Relaxed structures: Cd5MgS4Se2

In Cd5MgS4Se2, a fraction x of the Se atoms was replaced by Te. Every composition used one cell of 12 atoms with 2 of these sites, and the atoms and the lattice relaxed.

Cd5MgS4TeSe (Pm), relaxed in PBEsol:
{"group": "Pm", "cell": {"a": 5.918, "b": 4.218, "c": 12.657, "beta": 90.15}, "sites": [["Cd", "1a", 0.9855, 0, 0.8384], ["Cd", "1a", 0.9903, 0, 0.1518], ["Cd", "1b", 0.4883, 0.5, 0.9973], ["Cd", "1b", 0.5087, 0.5, 0.6684], ["Cd", "1b", 0.5476, 0.5, 0.3321], ["Mg", "1a", 0.9767, 0, 0.5125], ["S", "1a", 0.2502, 0, 0.9948], ["S", "1b", 0.7458, 0.5, 0.8362], ["S", "1b", 0.751, 0.5, 0.1562], ["S", "1b", 0.7632, 0.5, 0.5068], ["Se", "1a", 0.2458, 0, 0.6702], ["Te", "1a", 0.2468, 0, 0.3352]]}

Cd5MgS4Te2 (Pmm2), relaxed in PBEsol:
{"group": "Pmm2", "cell": {"a": 4.273, "b": 12.822, "c": 5.974}, "sites": [["Cd", "1c", 0.5, 0, 0.5166], ["Cd", "2g", 0, 0.1519, 0.0173], ["Cd", "2h", 0.5, 0.3295, 0.4599], ["Mg", "1b", 0, 0.5, 0.0337], ["S", "1a", 0, 0, 0.749], ["S", "1d", 0.5, 0.5, 0.2376], ["S", "2h", 0.5, 0.1564, 0.2512], ["Te", "2g", 0, 0.33, 0.7531]]}
